Crystal record: BaAgZn2Ga (Imm2)

The starting structure is a calculated one from the Alexandria database (agm005004148).

How was it computed?
The geometry is from r2SCAN (500 eV cutoff) under symmetry constraints. Values from PBEsol follow a separate relaxation.

Computing times, on virtual CPUs of a shared AMD EPYC server
Method | k-points | One run
r2SCAN | 11×11×11 | 2.8 min on 1 CPU
PBEsol | 11×11×11 | 1.8 min on 1 CPU
r2SCAN (second run) | 11×11×11 | 2.4 min on 1 CPU
HSE06 | 9×9×9 | 76 s on 8 CPUs
One run is the wall time to compute the 5-atom cell from scratch, at fixed geometry with those k-points, plus any analysis of its bands, orbitals and charges, which differs between methods.

The plasma energy is the unscreened one, from the bands' slopes on the Fermi surface, which was sampled on a fine grid of its own, and not on the k-mesh. It is not the plasmon's energy, which is shifted by transitions between bands. Among metals that have been measured, Drude fits to optical data mostly come within 10% of such values for simple and noble metals. They are up to about 40% lower for transition metals and their compounds, and lower still for strongly correlated ones. The mean over directions is a root mean square. The product ρλ of resistivity and mean free path follows from the Fermi surface alone, which was sampled on a fine grid of its own, and not on the k-mesh. It assumes one mean free path λ for all electrons, and gives neither ρ nor λ by itself. The smaller it is, the less resistivity a thin film's or wire's surfaces add. As a guide to real films it is rough: among metals that have been measured, fits to resistivity against thickness match it for some, and are larger for most, at times tenfold. The mean over directions is a harmonic one.

Where are the atoms?
The crystal is orthorhombic (Imm2). Its primitive cell in POSCAR format:
BaAgZn2Ga
1.0
-2.3399 2.3747 5.0844
2.3399 -2.3747 5.0844
2.3399 2.3747 -5.0844
Zn Ga Ag Ba
2 1 1 1
Direct
0.6271 0.6271 0
0.2528 0.7528 0.5
0.3708 0.3708 0
0.7535 0.2535 0.5
0.9998 0.9998 0

What does the calculation predict?
Property | r2SCAN | PBEsol
Formation energy (eV/atom) | −0.273 | −0.249
Volume per atom (Å³) | 22.60 | 21.79
Drude plasma energy (mean over directions), in eV | 4.26 | 4.30
Resistivity times mean free path, ρλ (mean over directions), in 10⁻¹⁶ Ω m² | 20.1 | 18.3

It has no band gap in r2SCAN. It has none in HSE06 either.

What is known of its stability?
At 0 K, PBEsol finds an imaginary vibration in a supercell of 320 atoms, which may only come from too few k-points.